Relaxed structures: Mg3Hg2STe4

A uniaxial stress strained Mg3Hg2STe4 along [1-100]. Positive strain is tensile. Indices refer to the conventional cell of the ordered crystal (R3m). The atoms and the rest of the lattice relaxed, so that the only stress is the imposed one.

Mg3Hg2STe4 (R3m), relaxed in HSE06 (our DFT code):
{"group": "R3m", "cell": {"a": 4.496, "c": 55.064}, "sites": [["Hg", "3a", 0, 0, 0.2021], ["Hg", "3a", 0, 0, 0.9946], ["Mg", "3a", 0, 0, 0.3982], ["Mg", "3a", 0, 0, 0.6054], ["Mg", "3a", 0, 0, 0.8002], ["S", "3a", 0, 0, 0.9479], ["Te", "3a", 0, 0, 0.1507], ["Te", "3a", 0, 0, 0.3473], ["Te", "3a", 0, 0, 0.5545], ["Te", "3a", 0, 0, 0.7491]]}

Mg3Hg2STe4 (R3m), relaxed in WC (SIESTA):
{"group": "R3m", "cell": {"a": 4.503, "c": 54.835}, "sites": [["Hg", "3a", 0, 0, 0.2029], ["Hg", "3a", 0, 0, 0.9939], ["Mg", "3a", 0, 0, 0.3979], ["Mg", "3a", 0, 0, 0.6063], ["Mg", "3a", 0, 0, 0.8003], ["S", "3a", 0, 0, 0.9472], ["Te", "3a", 0, 0, 0.1513], ["Te", "3a", 0, 0, 0.3465], ["Te", "3a", 0, 0, 0.5549], ["Te", "3a", 0, 0, 0.7489]]}

Mg3Hg2STe4 (R3m), +1% uniaxial strain along [1-100], relaxed in HSE06 (our DFT code):
{"group": "Cm", "cell": {"a": 7.865, "b": 4.477, "c": 18.517, "beta": 98.49}, "sites": [["Hg", "2a", 0.0046, 0, 0.0159], ["Hg", "2a", 0.2962, 0.5, 0.3934], ["Mg", "2a", 0.1013, 0.5, 0.8051], ["Mg", "2a", 0.1992, 0, 0.5994], ["Mg", "2a", 0.3951, 0, 0.1838], ["S", "2a", 0.0526, 0, 0.1563], ["Te", "2a", 0.1535, 0.5, 0.9583], ["Te", "2a", 0.2518, 0, 0.7529], ["Te", "2a", 0.3501, 0.5, 0.5481], ["Te", "2a", 0.4456, 0, 0.3368]]}

Mg3Hg2STe4 (R3m), +1% uniaxial strain along [1-100], relaxed in PBEsol (VASP):
{"group": "Cm", "cell": {"a": 7.832, "b": 4.456, "c": 18.389, "beta": 98.54}, "sites": [["Hg", "2a", 0.005, 0, 0.017], ["Hg", "2a", 0.2959, 0.5, 0.3925], ["Mg", "2a", 0.1014, 0.5, 0.8057], ["Mg", "2a", 0.199, 0, 0.5988], ["Mg", "2a", 0.3944, 0, 0.1824], ["S", "2a", 0.0533, 0, 0.1578], ["Te", "2a", 0.154, 0.5, 0.9595], ["Te", "2a", 0.2518, 0, 0.7529], ["Te", "2a", 0.3498, 0.5, 0.5472], ["Te", "2a", 0.4454, 0, 0.3363]]}

Mg3Hg2STe4 (R3m), +1% uniaxial strain along [1-100], relaxed in r2SCAN (our DFT code):
{"group": "Cm", "cell": {"a": 7.87, "b": 4.479, "c": 18.531, "beta": 98.51}, "sites": [["Hg", "2a", 0.204, 0, 0.6064], ["Hg", "2a", 0.4955, 0.5, 0.9839], ["Mg", "2a", 0.105, 0.5, 0.8166], ["Mg", "2a", 0.3007, 0.5, 0.4007], ["Mg", "2a", 0.3987, 0, 0.1951], ["S", "2a", 0.447, 0.5, 0.8431], ["Te", "2a", 0.0546, 0.5, 0.6635], ["Te", "2a", 0.1497, 0, 0.4516], ["Te", "2a", 0.2482, 0.5, 0.2472], ["Te", "2a", 0.3466, 0, 0.0419]]}

Mg3Hg2STe4 (R3m), +1% uniaxial strain along [1-100], relaxed in WC (SIESTA):
{"group": "Cm", "cell": {"a": 7.878, "b": 4.482, "c": 18.439, "beta": 98.59}, "sites": [["Hg", "2a", 0.0053, 0, 0.018], ["Hg", "2a", 0.2954, 0.5, 0.3911], ["Mg", "2a", 0.1016, 0.5, 0.8062], ["Mg", "2a", 0.1985, 0, 0.599], ["Mg", "2a", 0.3947, 0, 0.1811], ["S", "2a", 0.0544, 0, 0.1586], ["Te", "2a", 0.1543, 0.5, 0.9606], ["Te", "2a", 0.2519, 0, 0.7535], ["Te", "2a", 0.3488, 0.5, 0.5462], ["Te", "2a", 0.4451, 0, 0.3356]]}

Mg3Hg2STe4 (R3m), +2% uniaxial strain along [1-100], relaxed in HSE06 (our DFT code):
{"group": "Cm", "cell": {"a": 7.943, "b": 4.458, "c": 18.495, "beta": 98.9}, "sites": [["Hg", "2a", 0.2054, 0, 0.6068], ["Hg", "2a", 0.4963, 0.5, 0.9844], ["Mg", "2a", 0.1041, 0.5, 0.8163], ["Mg", "2a", 0.3014, 0.5, 0.4008], ["Mg", "2a", 0.3993, 0, 0.1951], ["S", "2a", 0.447, 0.5, 0.8436], ["Te", "2a", 0.0542, 0.5, 0.6629], ["Te", "2a", 0.1492, 0, 0.4517], ["Te", "2a", 0.2474, 0.5, 0.2469], ["Te", "2a", 0.3457, 0, 0.0415]]}

Mg3Hg2STe4 (R3m), +2% uniaxial strain along [1-100], relaxed in PBEsol (VASP):
{"group": "Cm", "cell": {"a": 7.909, "b": 4.437, "c": 18.367, "beta": 98.99}, "sites": [["Hg", "2a", 0.0041, 0, 0.0167], ["Hg", "2a", 0.2943, 0.5, 0.3922], ["Mg", "2a", 0.1008, 0.5, 0.8054], ["Mg", "2a", 0.1984, 0, 0.5986], ["Mg", "2a", 0.3948, 0, 0.1823], ["S", "2a", 0.0539, 0, 0.1579], ["Te", "2a", 0.1547, 0.5, 0.9596], ["Te", "2a", 0.2526, 0, 0.7532], ["Te", "2a", 0.3506, 0.5, 0.5474], ["Te", "2a", 0.4456, 0, 0.3365]]}

Mg3Hg2STe4 (R3m), +2% uniaxial strain along [1-100], relaxed in r2SCAN (our DFT code):
{"group": "Cm", "cell": {"a": 7.948, "b": 4.459, "c": 18.509, "beta": 98.94}, "sites": [["Hg", "2a", 0.2058, 0, 0.6067], ["Hg", "2a", 0.4964, 0.5, 0.9842], ["Mg", "2a", 0.1043, 0.5, 0.8167], ["Mg", "2a", 0.3012, 0.5, 0.4009], ["Mg", "2a", 0.3992, 0, 0.1953], ["S", "2a", 0.4465, 0.5, 0.843], ["Te", "2a", 0.0546, 0.5, 0.6632], ["Te", "2a", 0.1488, 0, 0.4513], ["Te", "2a", 0.2473, 0.5, 0.2469], ["Te", "2a", 0.3459, 0, 0.0418]]}

Mg3Hg2STe4 (R3m), +2% uniaxial strain along [1-100], relaxed in WC (SIESTA):
{"group": "Cm", "cell": {"a": 7.956, "b": 4.463, "c": 18.41, "beta": 99.05}, "sites": [["Hg", "2a", 0.0046, 0, 0.0177], ["Hg", "2a", 0.2937, 0.5, 0.3908], ["Mg", "2a", 0.1011, 0.5, 0.806], ["Mg", "2a", 0.1979, 0, 0.5988], ["Mg", "2a", 0.395, 0, 0.1809], ["S", "2a", 0.0552, 0, 0.1588], ["Te", "2a", 0.1552, 0.5, 0.9609], ["Te", "2a", 0.2528, 0, 0.7537], ["Te", "2a", 0.3496, 0.5, 0.5465], ["Te", "2a", 0.4451, 0, 0.3358]]}

Mg3Hg2STe4 (R3m), +3% uniaxial strain along [1-100], relaxed in HSE06 (our DFT code):
{"group": "Cm", "cell": {"a": 8.021, "b": 4.441, "c": 18.47, "beta": 99.28}, "sites": [["Hg", "2a", 0.0029, 0, 0.0153], ["Hg", "2a", 0.2931, 0.5, 0.393], ["Mg", "2a", 0.1001, 0.5, 0.8047], ["Mg", "2a", 0.1979, 0, 0.599], ["Mg", "2a", 0.3969, 0, 0.1836], ["S", "2a", 0.0533, 0, 0.1565], ["Te", "2a", 0.155, 0.5, 0.9586], ["Te", "2a", 0.2533, 0, 0.7533], ["Te", "2a", 0.3515, 0.5, 0.5486], ["Te", "2a", 0.4459, 0, 0.3373]]}

Mg3Hg2STe4 (R3m), +3% uniaxial strain along [1-100], relaxed in PBEsol (VASP):
{"group": "Cm", "cell": {"a": 7.987, "b": 4.418, "c": 18.343, "beta": 99.42}, "sites": [["Hg", "2a", 0.207, 0, 0.608], ["Hg", "2a", 0.4968, 0.5, 0.9836], ["Mg", "2a", 0.1045, 0.5, 0.8178], ["Mg", "2a", 0.3022, 0.5, 0.4015], ["Mg", "2a", 0.3998, 0, 0.1948], ["S", "2a", 0.4455, 0.5, 0.842], ["Te", "2a", 0.0542, 0.5, 0.6632], ["Te", "2a", 0.1486, 0, 0.4522], ["Te", "2a", 0.2467, 0.5, 0.2466], ["Te", "2a", 0.3447, 0, 0.0403]]}

Mg3Hg2STe4 (R3m), +3% uniaxial strain along [1-100], relaxed in r2SCAN (our DFT code):
{"group": "Cm", "cell": {"a": 8.026, "b": 4.441, "c": 18.483, "beta": 99.34}, "sites": [["Hg", "2a", 0.0027, 0, 0.0155], ["Hg", "2a", 0.2925, 0.5, 0.3931], ["Mg", "2a", 0.1003, 0.5, 0.8044], ["Mg", "2a", 0.1982, 0, 0.5989], ["Mg", "2a", 0.3966, 0, 0.1832], ["S", "2a", 0.054, 0, 0.1571], ["Te", "2a", 0.1549, 0.5, 0.9584], ["Te", "2a", 0.2535, 0, 0.7533], ["Te", "2a", 0.3519, 0.5, 0.549], ["Te", "2a", 0.4455, 0, 0.337]]}

Mg3Hg2STe4 (R3m), +3% uniaxial strain along [1-100], relaxed in WC (SIESTA):
{"group": "Cm", "cell": {"a": 8.034, "b": 4.445, "c": 18.378, "beta": 99.5}, "sites": [["Hg", "2a", 0.0036, 0, 0.0174], ["Hg", "2a", 0.2918, 0.5, 0.3905], ["Mg", "2a", 0.1007, 0.5, 0.8057], ["Mg", "2a", 0.1976, 0, 0.5986], ["Mg", "2a", 0.3953, 0, 0.1808], ["S", "2a", 0.0558, 0, 0.159], ["Te", "2a", 0.1558, 0.5, 0.961], ["Te", "2a", 0.2538, 0, 0.754], ["Te", "2a", 0.3506, 0.5, 0.5468], ["Te", "2a", 0.4449, 0, 0.3361]]}

Mg3Hg2STe4 (R3m), +3% uniaxial strain along [1-100], other dimensions held, relaxed in HSE06 (our DFT code):
{"group": "Cm", "cell": {"a": 8.021, "b": 4.496, "c": 18.548, "beta": 98.29}, "sites": [["Hg", "2a", 0.0036, 0, 0.0151], ["Hg", "2a", 0.2942, 0.5, 0.393], ["Mg", "2a", 0.0999, 0.5, 0.8048], ["Mg", "2a", 0.1974, 0, 0.599], ["Mg", "2a", 0.3967, 0, 0.184], ["S", "2a", 0.0523, 0, 0.1559], ["Te", "2a", 0.1554, 0.5, 0.9587], ["Te", "2a", 0.2529, 0, 0.7533], ["Te", "2a", 0.3507, 0.5, 0.5485], ["Te", "2a", 0.4468, 0, 0.3377]]}

Mg3Hg2STe4 (R3m), +3% uniaxial strain along [1-100], other dimensions held, relaxed in PBEsol (VASP):
{"group": "Cm", "cell": {"a": 7.987, "b": 4.477, "c": 18.421, "beta": 98.31}, "sites": [["Hg", "2a", 0.0037, 0, 0.016], ["Hg", "2a", 0.2941, 0.5, 0.3921], ["Mg", "2a", 0.1001, 0.5, 0.8052], ["Mg", "2a", 0.1972, 0, 0.5985], ["Mg", "2a", 0.3952, 0, 0.1828], ["S", "2a", 0.0532, 0, 0.1573], ["Te", "2a", 0.1558, 0.5, 0.9598], ["Te", "2a", 0.2532, 0, 0.7534], ["Te", "2a", 0.3506, 0.5, 0.5476], ["Te", "2a", 0.4468, 0, 0.3373]]}

Mg3Hg2STe4 (R3m), +3% uniaxial strain along [1-100], other dimensions held, relaxed in r2SCAN (our DFT code):
{"group": "Cm", "cell": {"a": 8.026, "b": 4.499, "c": 18.563, "beta": 98.29}, "sites": [["Hg", "2a", 0.2063, 0, 0.6069], ["Hg", "2a", 0.4966, 0.5, 0.9848], ["Mg", "2a", 0.1037, 0.5, 0.8164], ["Mg", "2a", 0.3022, 0.5, 0.4011], ["Mg", "2a", 0.4001, 0, 0.1955], ["S", "2a", 0.4471, 0.5, 0.8435], ["Te", "2a", 0.0536, 0.5, 0.6626], ["Te", "2a", 0.1487, 0, 0.4511], ["Te", "2a", 0.247, 0.5, 0.2467], ["Te", "2a", 0.3447, 0, 0.0415]]}

Mg3Hg2STe4 (R3m), +3% uniaxial strain along [1-100], other dimensions held, relaxed in WC (SIESTA):
{"group": "Cm", "cell": {"a": 8.034, "b": 4.503, "c": 18.475, "beta": 98.33}, "sites": [["Hg", "2a", 0.0054, 0, 0.0169], ["Hg", "2a", 0.2933, 0.5, 0.3907], ["Mg", "2a", 0.099, 0.5, 0.8059], ["Mg", "2a", 0.1969, 0, 0.5987], ["Mg", "2a", 0.3951, 0, 0.1816], ["S", "2a", 0.0542, 0, 0.1579], ["Te", "2a", 0.1574, 0.5, 0.9611], ["Te", "2a", 0.2522, 0, 0.7539], ["Te", "2a", 0.3499, 0.5, 0.5467], ["Te", "2a", 0.4465, 0, 0.3368]]}
